Relaxed structures: Hf3ZrMo8

Biaxial strain was applied to Hf3ZrMo8 in the (0001) plane. Positive strain is tensile. Indices refer to the conventional cell of the ordered crystal (R3m). On the cubic axes of the simpler crystal in which Zr and Hf aren't told apart, (0001) is of the type {111}. The atoms and the rest of the lattice relaxed, so that the only stress is the imposed one.

Hf3ZrMo8 (R3m), -1.6% biaxial strain in the (0001) plane, relaxed in PBEsol:
{"group": "R3m", "cell": {"a": 5.222, "c": 26.431}, "sites": [["Hf", "3a", 0, 0, 0.0001], ["Hf", "3a", 0, 0, 0.3751], ["Hf", "3a", 0, 0, 0.4997], ["Mo", "3a", 0, 0, 0.1875], ["Mo", "3a", 0, 0, 0.6875], ["Mo", "9b", 0.0003, 0.5002, 0.9377], ["Mo", "9b", 0.1668, 0.3336, 0.7706], ["Zr", "3a", 0, 0, 0.875]]}

Hf3ZrMo8 (R3m), -0.8% biaxial strain in the (0001) plane, relaxed in PBEsol:
{"group": "R3m", "cell": {"a": 5.265, "c": 26.211}, "sites": [["Hf", "3a", 0, 0, 0.0002], ["Hf", "3a", 0, 0, 0.3751], ["Hf", "3a", 0, 0, 0.4998], ["Mo", "3a", 0, 0, 0.1875], ["Mo", "3a", 0, 0, 0.6875], ["Mo", "9b", 0.0003, 0.5002, 0.9377], ["Mo", "9b", 0.1668, 0.3336, 0.7706], ["Zr", "3a", 0, 0, 0.875]]}

Hf3ZrMo8 (R3m), +0.8% biaxial strain in the (0001) plane, relaxed in PBEsol:
{"group": "R3m", "cell": {"a": 5.35, "c": 25.776}, "sites": [["Hf", "3a", 0, 0, 0.5001], ["Hf", "3a", 0, 0, 0.625], ["Hf", "3a", 0, 0, 0.9997], ["Mo", "3a", 0, 0, 0.3126], ["Mo", "3a", 0, 0, 0.8124], ["Mo", "9b", 0.0003, 0.5002, 0.5627], ["Mo", "9b", 0.1668, 0.3337, 0.3956], ["Zr", "3a", 0, 0, 0.1251]]}

Hf3ZrMo8 (R3m), +1.6% biaxial strain in the (0001) plane, relaxed in PBEsol:
{"group": "R3m", "cell": {"a": 5.392, "c": 25.568}, "sites": [["Hf", "3a", 0, 0, 0.5], ["Hf", "3a", 0, 0, 0.6251], ["Hf", "3a", 0, 0, 0.9997], ["Mo", "3a", 0, 0, 0.3126], ["Mo", "3a", 0, 0, 0.8124], ["Mo", "9b", 0.0004, 0.5002, 0.5627], ["Mo", "9b", 0.1668, 0.3337, 0.3956], ["Zr", "3a", 0, 0, 0.1252]]}

Hf3ZrMo8 (R3m), +1.6% biaxial strain in the (0001) plane, other dimensions held, relaxed in PBEsol:
{"group": "R3m", "cell": {"a": 5.392, "c": 25.991}, "sites": [["Hf", "3a", 0, 0, 0.5001], ["Hf", "3a", 0, 0, 0.625], ["Hf", "3a", 0, 0, 0.9997], ["Mo", "3a", 0, 0, 0.3126], ["Mo", "3a", 0, 0, 0.8124], ["Mo", "9b", 0.0004, 0.5002, 0.5627], ["Mo", "9b", 0.1668, 0.3337, 0.3956], ["Zr", "3a", 0, 0, 0.1251]]}
